Relaxed structures: TaS2

The amount of Nb in a sheet of TaS2 was varied, by putting it in place of one Ta atom in cells of 36, 21 and 12 atoms. In each cell the atoms and the in-plane lattice relaxed.

Nb substituting for Ta in a sheet of TaS2, 8.33% Nb, relaxed in PBEsol (GPAW):
36
Lattice="0 11.5344 0 -9.9891 -5.7672 0 0 0 16.0921" pbc="T T F"
S -6.66 -3.845 6.511
S -8.323 -0.976 6.531
S -4.982 -0.953 6.531
S -1.66 -0.958 6.468
S -6.673 1.929 6.531
S -3.329 1.922 6.511
S 0 1.916 6.468
S -8.329 4.809 6.468
S -5.007 4.814 6.531
S -1.666 4.791 6.531
S -3.316 7.697 6.531
S 0 7.691 6.511
Ta -8.363 -2.951 8.046
Ta -4.995 -2.884 8.046
Ta -6.659 0 8.046
Ta -3.252 0 8.046
Nb 0 0 8.046
Ta -1.626 2.817 8.046
Ta -4.995 2.884 8.046
Ta -8.363 2.951 8.046
Ta -6.737 5.767 8.046
Ta -3.33 5.767 8.046
Ta 0 5.767 8.046
Ta -1.626 8.718 8.046
S -8.329 -4.809 9.624
S -6.673 -1.929 9.561
S -3.329 -1.922 9.581
S -8.323 0.976 9.561
S -4.982 0.953 9.561
S -1.66 0.958 9.624
S -6.66 3.845 9.581
S -3.316 3.838 9.561
S 0 3.844 9.581
S -5.007 6.72 9.561
S -1.666 6.744 9.561
S 0 9.618 9.624

Nb substituting for Ta in a sheet of TaS2, 14.3% Nb, relaxed in PBEsol (GPAW):
21
Lattice="8.3329 2.8866 0 -6.6663 5.7732 0 0 0 16.0921" pbc="T T F"
S -0.016 1.926 6.47
S 3.328 1.944 6.524
S -4.99 4.824 6.47
S 1.686 4.806 6.524
S 4.985 4.797 6.524
S 0.007 7.683 6.47
S -1.667 4.811 6.602
Nb 0 0 8.046
Ta -1.673 2.792 8.043
Ta 1.581 2.845 8.049
Ta 5.079 2.834 8.049
Ta -3.412 5.826 8.043
Ta 0.085 5.815 8.043
Ta 3.339 5.868 8.049
S 3.333 3.849 9.49
S 1.66 0.977 9.622
S 6.657 3.835 9.622
S -3.319 3.863 9.568
S -0.019 3.854 9.568
S -1.662 6.716 9.568
S 1.683 6.734 9.622

Nb substituting for Ta in a sheet of TaS2, 25% Nb, relaxed in PBEsol (GPAW):
12
Lattice="6.6561 0 0 -3.328 5.7643 0 0 0 16.0921" pbc="T T F"
S 0 1.93 6.508
S 3.328 1.921 6.51
S -1.657 4.8 6.508
S 1.657 4.8 6.508
Nb 0 0 8.046
Ta 3.328 0 8.046
Ta -1.664 2.882 8.046
Ta 1.664 2.882 8.046
S 1.671 0.965 9.584
S 4.985 0.965 9.584
S 0 3.843 9.582
S 3.328 3.835 9.584
